Computed properties of Mg3TaNb2Pt6 (Cmmm)

This crystal was built from MgTaPt2 (P4/mmm) by replacing 66.7% of the Ta by Nb in an ordered pattern.

r2SCAN: meta-GGA DFT (our DFT code), gave the structure
HSE06: hybrid DFT (our DFT code), relaxed for itself
PBEsol: plane-wave DFT (our DFT code), relaxed for itself
SevenNet-l3i5: machine-learned potential, relaxed for itself

Computing times, on virtual CPUs of a shared AMD EPYC server
Method | k-points | One run
r2SCAN (our DFT code) | 7×7×4 | 2.1 min on 1 CPU
PBEsol (our DFT code) | 7×7×4 | 71 s on 1 CPU
MS-PBEl (VASP) | 7×7×4 | not given
HSE06 (our DFT code) | 7×7×4 | 1.8 min on 8 CPUs
SevenNet-l3i5 | n/a | under 1 s on 1 CPU
One run is the wall time to compute the 12-atom cell from scratch, at fixed geometry with those k-points, plus any analysis of its bands, orbitals and charges, which differs between methods.

HSE06 tends to make a metal's bands too wide and its moments too large, so a GGA is often nearer to measurement. The density of states is a broadened average over interpolated bands, and can be 20% or more from the value at the Fermi level itself.

{"space_group": "Cmmm (No. 65)", "abc_angstrom": [4.071, 12.228, 7.632], "angles": [90, 90, 90], "sites": [["Mg", "4i", 0, 0.1665, 0], ["Mg", "2b", 0, 0.5, 0], ["Nb", "4j", 0, 0.1685, 0.5], ["Ta", "2c", 0, 0.5, 0.5], ["Pt", "8n", 0, 0.3338, 0.2456], ["Pt", "4k", 0, 0, 0.2481]]}

Property | r2SCAN | HSE06 | PBEsol | SevenNet-l3i5
Formation energy (eV/atom) | −0.812 | −0.879 | −0.761 | −0.734
Volume per atom (Å³) | 15.83 | 15.73 | 15.64 | 16.66
Bulk modulus (GPa) | n/a | n/a | 178 | 131
Density of states within 0.4 eV of E_F (states/eV per atom) | 0.38 | 0.29 | 0.41 | n/a
Shear modulus (GPa) | n/a | n/a | 100 | 43
Debye temperature from elasticity (K) | n/a | n/a | 351 | 235

It has no band gap in r2SCAN, and the states at the Fermi level are mainly Nb d and Pt d. It has none in HSE06 either.

At 0 K, r2SCAN finds no imaginary vibration at the zone centre.